Relaxed structures: ScRuAl5

In ScRuAl5, one Ru atom in 4 was replaced by Co, Pt or Au. All runs used one cell of 28 atoms, in which the atoms and the lattice relaxed.

ScRuAl5 (P4/mmm), relaxed in vdW-DF3-opt2 (Quantum ESPRESSO):
{"group": "P4/mmm", "cell": {"a": 4.196, "c": 6.742}, "sites": [["Al", "1c", 0.5, 0.5, 0], ["Al", "4i", 0, 0.5, 0.2987], ["Ru", "1b", 0, 0, 0.5], ["Sc", "1a", 0, 0, 0]]}

Co substituting for Ru in ScRuAl5 (P4/mmm), 1 in 4, relaxed in r2SCAN (VASP):
{"group": "I4/mmm", "cell": {"a": 8.354, "c": 13.395}, "sites": [["Al", "8f", 0.25, 0.25, 0.25], ["Al", "16n", 0, 0.2451, 0.0982], ["Al", "16n", 0, 0.2498, 0.3996], ["Co", "2a", 0, 0, 0], ["Ru", "2b", 0, 0, 0.5], ["Ru", "4c", 0, 0.5, 0], ["Sc", "4d", 0, 0.5, 0.25], ["Sc", "4e", 0, 0, 0.25]]}

Co substituting for Ru in ScRuAl5 (P4/mmm), 1 in 4, relaxed in PBEsol (VASP):
{"group": "I4/mmm", "cell": {"a": 8.319, "c": 13.406}, "sites": [["Al", "8f", 0.25, 0.25, 0.25], ["Al", "16n", 0, 0.2452, 0.0986], ["Al", "16n", 0, 0.25, 0.3992], ["Co", "2a", 0, 0, 0], ["Ru", "2b", 0, 0, 0.5], ["Ru", "4c", 0, 0.5, 0], ["Sc", "4d", 0, 0.5, 0.25], ["Sc", "4e", 0, 0, 0.25]]}

Co substituting for Ru in ScRuAl5 (P4/mmm), 1 in 4, relaxed in vdW-DF3-opt2 (Quantum ESPRESSO):
{"group": "I4/mmm", "cell": {"a": 8.343, "c": 13.445}, "sites": [["Al", "8f", 0.25, 0.25, 0.25], ["Al", "16n", 0, 0.2451, 0.0987], ["Al", "16n", 0, 0.25, 0.3989], ["Co", "2a", 0, 0, 0], ["Ru", "2b", 0, 0, 0.5], ["Ru", "4c", 0, 0.5, 0], ["Sc", "4d", 0, 0.5, 0.25], ["Sc", "4e", 0, 0, 0.25]]}

Pt substituting for Ru in ScRuAl5 (P4/mmm), 1 in 4, relaxed in r2SCAN (VASP):
{"group": "I4/mmm", "cell": {"a": 8.419, "c": 13.434}, "sites": [["Al", "8f", 0.25, 0.25, 0.25], ["Al", "16n", 0, 0.249, 0.4001], ["Al", "16n", 0, 0.2545, 0.1016], ["Pt", "2a", 0, 0, 0], ["Ru", "2b", 0, 0, 0.5], ["Ru", "4c", 0, 0.5, 0], ["Sc", "4d", 0, 0.5, 0.25], ["Sc", "4e", 0, 0, 0.2496]]}

Pt substituting for Ru in ScRuAl5 (P4/mmm), 1 in 4, relaxed in PBEsol (VASP):
{"group": "I4/mmm", "cell": {"a": 8.384, "c": 13.441}, "sites": [["Al", "8f", 0.25, 0.25, 0.25], ["Al", "16n", 0, 0.2491, 0.3997], ["Al", "16n", 0, 0.2544, 0.1021], ["Pt", "2a", 0, 0, 0], ["Ru", "2b", 0, 0, 0.5], ["Ru", "4c", 0, 0.5, 0], ["Sc", "4d", 0, 0.5, 0.25], ["Sc", "4e", 0, 0, 0.2495]]}

Pt substituting for Ru in ScRuAl5 (P4/mmm), 1 in 4, relaxed in vdW-DF3-opt2 (Quantum ESPRESSO):
{"group": "I4/mmm", "cell": {"a": 8.408, "c": 13.488}, "sites": [["Al", "8f", 0.25, 0.25, 0.25], ["Al", "16n", 0, 0.2491, 0.3996], ["Al", "16n", 0, 0.2545, 0.1024], ["Pt", "2a", 0, 0, 0], ["Ru", "2b", 0, 0, 0.5], ["Ru", "4c", 0, 0.5, 0], ["Sc", "4d", 0, 0.5, 0.25], ["Sc", "4e", 0, 0, 0.2495]]}

Au substituting for Ru in ScRuAl5 (P4/mmm), 1 in 4, relaxed in r2SCAN (VASP):
{"group": "I4/mmm", "cell": {"a": 8.444, "c": 13.46}, "sites": [["Al", "8f", 0.25, 0.25, 0.25], ["Al", "16n", 0, 0.2485, 0.4002], ["Al", "16n", 0, 0.2584, 0.1033], ["Au", "2a", 0, 0, 0], ["Ru", "2b", 0, 0, 0.5], ["Ru", "4c", 0, 0.5, 0], ["Sc", "4d", 0, 0.5, 0.25], ["Sc", "4e", 0, 0, 0.2492]]}

Au substituting for Ru in ScRuAl5 (P4/mmm), 1 in 4, relaxed in PBEsol (VASP):
{"group": "I4/mmm", "cell": {"a": 8.412, "c": 13.457}, "sites": [["Al", "8f", 0.25, 0.25, 0.25], ["Al", "16n", 0, 0.2486, 0.3998], ["Al", "16n", 0, 0.2582, 0.1038], ["Au", "2a", 0, 0, 0], ["Ru", "2b", 0, 0, 0.5], ["Ru", "4c", 0, 0.5, 0], ["Sc", "4d", 0, 0.5, 0.25], ["Sc", "4e", 0, 0, 0.2493]]}

Au substituting for Ru in ScRuAl5 (P4/mmm), 1 in 4, relaxed in vdW-DF3-opt2 (Quantum ESPRESSO):
{"group": "I4/mmm", "cell": {"a": 8.438, "c": 13.506}, "sites": [["Al", "8f", 0.25, 0.25, 0.25], ["Al", "16n", 0, 0.2485, 0.3996], ["Al", "16n", 0, 0.2585, 0.1041], ["Au", "2a", 0, 0, 0], ["Ru", "2b", 0, 0, 0.5], ["Ru", "4c", 0, 0.5, 0], ["Sc", "4d", 0, 0.5, 0.25], ["Sc", "4e", 0, 0, 0.2492]]}
